Relaxed structures: Ba2NiSbO6

In Ba2NiSbO6, one Sb atom in 4 was replaced by Si or Sn. All runs used one cell of 40 atoms, in which the atoms and the lattice relaxed.

Ba2NiSbO6 (Fm-3m), relaxed in r2SCAN+SOC:
{"group": "Fm-3m", "cell": {"a": 8.022}, "sites": [["Ba", "8c", 0.25, 0.25, 0.25], ["Ni", "4a", 0, 0, 0], ["O", "24e", 0, 0, 0.2487], ["Sb", "4b", 0, 0, 0.5]]}

Si substituting for Sb in Ba2NiSbO6 (Fm-3m), 1 in 4, relaxed in r2SCAN:
{"group": "Pm-3m", "cell": {"a": 7.947}, "sites": [["Ba", "8g", 0.2553, 0.2553, 0.2553], ["Ni", "1a", 0, 0, 0], ["Ni", "3c", 0, 0.5, 0.5], ["O", "6e", 0, 0, 0.2489], ["O", "6f", 0.265, 0.5, 0.5], ["O", "12h", 0, 0.2533, 0.5], ["Sb", "3d", 0, 0, 0.5], ["Si", "1b", 0.5, 0.5, 0.5]]}

Si substituting for Sb in Ba2NiSbO6 (Fm-3m), 1 in 4, relaxed in PBEsol:
{"group": "Pm-3m", "cell": {"a": 7.912}, "sites": [["Ba", "8g", 0.2549, 0.2549, 0.2549], ["Ni", "1a", 0, 0, 0], ["Ni", "3c", 0, 0.5, 0.5], ["O", "6e", 0, 0, 0.2472], ["O", "6f", 0.2645, 0.5, 0.5], ["O", "12h", 0, 0.2547, 0.5], ["Sb", "3d", 0, 0, 0.5], ["Si", "1b", 0.5, 0.5, 0.5]]}

Si substituting for Sb in Ba2NiSbO6 (Fm-3m), 1 in 4, relaxed in r2SCAN+SOC:
{"group": "Pm-3m", "cell": {"a": 7.946}, "sites": [["Ba", "8g", 0.2553, 0.2553, 0.2553], ["Ni", "1a", 0, 0, 0], ["Ni", "3c", 0, 0.5, 0.5], ["O", "6e", 0, 0, 0.2489], ["O", "6f", 0.2649, 0.5, 0.5], ["O", "12h", 0, 0.2533, 0.5], ["Sb", "3d", 0, 0, 0.5], ["Si", "1b", 0.5, 0.5, 0.5]]}

Sn substituting for Sb in Ba2NiSbO6 (Fm-3m), 1 in 4, relaxed in r2SCAN:
{"group": "Pm-3m", "cell": {"a": 8.017}, "sites": [["Ba", "8g", 0.2513, 0.2513, 0.2513], ["Ni", "1a", 0, 0, 0], ["Ni", "3c", 0, 0.5, 0.5], ["O", "6e", 0, 0, 0.2484], ["O", "6f", 0.2411, 0.5, 0.5], ["O", "12h", 0, 0.2509, 0.5], ["Sb", "3d", 0, 0, 0.5], ["Sn", "1b", 0.5, 0.5, 0.5]]}

Sn substituting for Sb in Ba2NiSbO6 (Fm-3m), 1 in 4, relaxed in PBEsol:
{"group": "Pm-3m", "cell": {"a": 7.982}, "sites": [["Ba", "8g", 0.2514, 0.2514, 0.2514], ["Ni", "1a", 0, 0, 0], ["Ni", "3c", 0, 0.5, 0.5], ["O", "6e", 0, 0, 0.2468], ["O", "6f", 0.2405, 0.5, 0.5], ["O", "12h", 0, 0.2526, 0.5], ["Sb", "3d", 0, 0, 0.5], ["Sn", "1b", 0.5, 0.5, 0.5]]}

Sn substituting for Sb in Ba2NiSbO6 (Fm-3m), 1 in 4, relaxed in r2SCAN+SOC:
{"group": "Pm-3m", "cell": {"a": 8.017}, "sites": [["Ba", "8g", 0.2513, 0.2513, 0.2513], ["Ni", "1a", 0, 0, 0], ["Ni", "3c", 0, 0.5, 0.5], ["O", "6e", 0, 0, 0.2484], ["O", "6f", 0.2412, 0.5, 0.5], ["O", "12h", 0, 0.2509, 0.5], ["Sb", "3d", 0, 0, 0.5], ["Sn", "1b", 0.5, 0.5, 0.5]]}
